Relaxed structures: Zn8SeTe7

In Zn8SeTe7, one Zn atom in 24 (site 5 of 8) was replaced by Li or Al. All runs used one cell of 48 atoms, in which the atoms and the lattice relaxed.

Li substituting for Zn (site 5 of 8) in Zn8SeTe7 (P3m1), 1 in 24, relaxed in r2SCAN:
{"group": "P31m", "cell": {"a": 7.389, "c": 28.273}, "sites": [["Li", "1a", 0, 0, 0.5021], ["Se", "1a", 0, 0, 0.6562], ["Se", "2b", "1/3", "2/3", 0.6573], ["Te", "1a", 0, 0, 0.1567], ["Te", "1a", 0, 0, 0.4075], ["Te", "1a", 0, 0, 0.9034], ["Te", "2b", "1/3", "2/3", 0.1558], ["Te", "2b", "1/3", "2/3", 0.4109], ["Te", "2b", "1/3", "2/3", 0.9034], ["Te", "3c", 0, 0.3327, 0.7771], ["Te", "3c", 0, 0.3332, 0.0297], ["Te", "3c", 0, 0.3346, 0.5378], ["Te", "3c", 0, 0.3352, 0.2827], ["Zn", "1a", 0, 0, 0.251], ["Zn", "1a", 0, 0, 0.7423], ["Zn", "1a", 0, 0, 0.9967], ["Zn", "2b", "1/3", "2/3", 0.2496], ["Zn", "2b", "1/3", "2/3", 0.507], ["Zn", "2b", "1/3", "2/3", 0.7434], ["Zn", "2b", "1/3", "2/3", 0.9967], ["Zn", "3c", 0, 0.3325, 0.1233], ["Zn", "3c", 0, 0.3329, 0.3773], ["Zn", "3c", 0, 0.3332, 0.87], ["Zn", "3c", 0, 0.3363, 0.6305]]}

Li substituting for Zn (site 5 of 8) in Zn8SeTe7 (P3m1), 1 in 24, relaxed in PBEsol:
{"group": "P31m", "cell": {"a": 7.327, "c": 28.055}, "sites": [["Li", "1a", 0, 0, 0.4983], ["Se", "1a", 0, 0, 0.3441], ["Se", "2b", "1/3", "2/3", 0.343], ["Te", "1a", 0, 0, 0.0966], ["Te", "1a", 0, 0, 0.5924], ["Te", "1a", 0, 0, 0.843], ["Te", "2b", "1/3", "2/3", 0.0966], ["Te", "2b", "1/3", "2/3", 0.5888], ["Te", "2b", "1/3", "2/3", 0.844], ["Te", "3c", 0, 0.6646, 0.7171], ["Te", "3c", 0, 0.6669, 0.9702], ["Te", "3c", 0, 0.6672, 0.4624], ["Te", "3c", 0, 0.6674, 0.2229], ["Zn", "1a", 0, 0, 0.0034], ["Zn", "1a", 0, 0, 0.2578], ["Zn", "1a", 0, 0, 0.7487], ["Zn", "2b", "1/3", "2/3", 0.0033], ["Zn", "2b", "1/3", "2/3", 0.2566], ["Zn", "2b", "1/3", "2/3", 0.4931], ["Zn", "2b", "1/3", "2/3", 0.7504], ["Zn", "3c", 0, 0.6638, 0.3695], ["Zn", "3c", 0, 0.6667, 0.6226], ["Zn", "3c", 0, 0.6668, 0.13], ["Zn", "3c", 0, 0.6676, 0.8766]]}

Li substituting for Zn (site 5 of 8) in Zn8SeTe7 (P3m1), 1 in 24, relaxed in HSE06:
{"group": "P31m", "cell": {"a": 7.43, "c": 28.385}, "sites": [["Li", "1a", 0, 0, 0.5021], ["Se", "1a", 0, 0, 0.6561], ["Se", "2b", "1/3", "2/3", 0.6572], ["Te", "1a", 0, 0, 0.1566], ["Te", "1a", 0, 0, 0.4084], ["Te", "1a", 0, 0, 0.9034], ["Te", "2b", "1/3", "2/3", 0.1559], ["Te", "2b", "1/3", "2/3", 0.4107], ["Te", "2b", "1/3", "2/3", 0.9033], ["Te", "3c", 0, 0.3326, 0.777], ["Te", "3c", 0, 0.3332, 0.0297], ["Te", "3c", 0, 0.3348, 0.5377], ["Te", "3c", 0, 0.3349, 0.2827], ["Zn", "1a", 0, 0, 0.2509], ["Zn", "1a", 0, 0, 0.7426], ["Zn", "1a", 0, 0, 0.9969], ["Zn", "2b", "1/3", "2/3", 0.2498], ["Zn", "2b", "1/3", "2/3", 0.5056], ["Zn", "2b", "1/3", "2/3", 0.7438], ["Zn", "2b", "1/3", "2/3", 0.9969], ["Zn", "3c", 0, 0.3315, 0.3769], ["Zn", "3c", 0, 0.3327, 0.1235], ["Zn", "3c", 0, 0.3331, 0.8703], ["Zn", "3c", 0, 0.3363, 0.6309]]}

Al substituting for Zn (site 5 of 8) in Zn8SeTe7 (P3m1), 1 in 24, relaxed in r2SCAN (doubtful: the k-mesh, or the interpolation on it, may be too coarse):
{"group": "P31m", "cell": {"a": 7.442, "c": 28.061}, "sites": [["Al", "1a", 0, 0, 0.5071], ["Se", "1a", 0, 0, 0.6551], ["Se", "2b", "1/3", "2/3", 0.6553], ["Te", "1a", 0, 0, 0.1559], ["Te", "1a", 0, 0, 0.4109], ["Te", "1a", 0, 0, 0.9027], ["Te", "2b", "1/3", "2/3", 0.1565], ["Te", "2b", "1/3", "2/3", 0.4092], ["Te", "2b", "1/3", "2/3", 0.9026], ["Te", "3c", 0, 0.3323, 0.2831], ["Te", "3c", 0, 0.3332, 0.7758], ["Te", "3c", 0, 0.3335, 0.0295], ["Te", "3c", 0, 0.3397, 0.537], ["Zn", "1a", 0, 0, 0.25], ["Zn", "1a", 0, 0, 0.7433], ["Zn", "1a", 0, 0, 0.9972], ["Zn", "2b", "1/3", "2/3", 0.2508], ["Zn", "2b", "1/3", "2/3", 0.5026], ["Zn", "2b", "1/3", "2/3", 0.7435], ["Zn", "2b", "1/3", "2/3", 0.9971], ["Zn", "3c", 0, 0.3333, 0.8703], ["Zn", "3c", 0, 0.3338, 0.1239], ["Zn", "3c", 0, 0.334, 0.6339], ["Zn", "3c", 0, 0.335, 0.3771]]}

Al substituting for Zn (site 5 of 8) in Zn8SeTe7 (P3m1), 1 in 24, relaxed in PBEsol (doubtful: the k-mesh, or the interpolation on it, may be too coarse):
{"group": "P31m", "cell": {"a": 7.389, "c": 27.822}, "sites": [["Al", "1a", 0, 0, 0.4933], ["Se", "1a", 0, 0, 0.345], ["Se", "2b", "1/3", "2/3", 0.3448], ["Te", "1a", 0, 0, 0.0973], ["Te", "1a", 0, 0, 0.5896], ["Te", "1a", 0, 0, 0.8441], ["Te", "2b", "1/3", "2/3", 0.0974], ["Te", "2b", "1/3", "2/3", 0.5911], ["Te", "2b", "1/3", "2/3", 0.8435], ["Te", "3c", 0, 0.6596, 0.4627], ["Te", "3c", 0, 0.6665, 0.9705], ["Te", "3c", 0, 0.6668, 0.2242], ["Te", "3c", 0, 0.6677, 0.717], ["Zn", "1a", 0, 0, 0.0027], ["Zn", "1a", 0, 0, 0.2565], ["Zn", "1a", 0, 0, 0.7499], ["Zn", "2b", "1/3", "2/3", 0.0029], ["Zn", "2b", "1/3", "2/3", 0.2563], ["Zn", "2b", "1/3", "2/3", 0.4977], ["Zn", "2b", "1/3", "2/3", 0.7491], ["Zn", "3c", 0, 0.6651, 0.6229], ["Zn", "3c", 0, 0.6661, 0.3658], ["Zn", "3c", 0, 0.6662, 0.876], ["Zn", "3c", 0, 0.6668, 0.1296]]}

Al substituting for Zn (site 5 of 8) in Zn8SeTe7 (P3m1), 1 in 24, relaxed in HSE06 (doubtful: differences from other cells or methods may come from unequal k-meshes, smearings or other settings):
{"group": "P31m", "cell": {"a": 7.485, "c": 28.216}, "sites": [["Al", "1a", 0, 0, 0.5044], ["Se", "1a", 0, 0, 0.6561], ["Se", "2b", "1/3", "2/3", 0.6553], ["Te", "1a", 0, 0, 0.1559], ["Te", "1a", 0, 0, 0.4097], ["Te", "1a", 0, 0, 0.9027], ["Te", "2b", "1/3", "2/3", 0.1561], ["Te", "2b", "1/3", "2/3", 0.4091], ["Te", "2b", "1/3", "2/3", 0.9028], ["Te", "3c", 0, 0.6662, 0.7761], ["Te", "3c", 0, 0.6666, 0.0294], ["Te", "3c", 0, 0.6673, 0.2827], ["Te", "3c", 0, 0.6696, 0.5367], ["Zn", "1a", 0, 0, 0.2498], ["Zn", "1a", 0, 0, 0.7439], ["Zn", "1a", 0, 0, 0.9969], ["Zn", "2b", "1/3", "2/3", 0.2502], ["Zn", "2b", "1/3", "2/3", 0.5033], ["Zn", "2b", "1/3", "2/3", 0.7432], ["Zn", "2b", "1/3", "2/3", 0.9969], ["Zn", "3c", 0, 0.6631, 0.3768], ["Zn", "3c", 0, 0.6664, 0.1235], ["Zn", "3c", 0, 0.6665, 0.8703], ["Zn", "3c", 0, 0.668, 0.6369]]}
